Relaxed structures: SiO2

A uniaxial stress strained SiO2 along [010]. Positive strain is tensile. The atoms and the rest of the lattice relaxed, so that the only stress is the imposed one.

SiO2 (C2221), -1.5% uniaxial strain along [010], relaxed in PBEsol (VASP):
{"group": "C222_1", "cell": {"a": 5.009, "b": 8.743, "c": 8.385}, "sites": [["O", "4a", 0.176, 0.5, 0.5], ["O", "4b", 0, 0.3438, 0.25], ["O", "8c", 0.1901, 0.288, 0.9607], ["Si", "8c", 0.0718, 0.3353, 0.4369]]}

SiO2 (C2221), +3% uniaxial strain along [010], other dimensions held, relaxed in PBEsol (VASP):
{"group": "C222_1", "cell": {"a": 5.001, "b": 9.143, "c": 8.316}, "sites": [["O", "4a", 0.1507, 0.5, 0.5], ["O", "4b", 0, 0.3425, 0.25], ["O", "8c", 0.1595, 0.2684, 0.9553], ["Si", "8c", 0.0809, 0.3363, 0.4376]]}
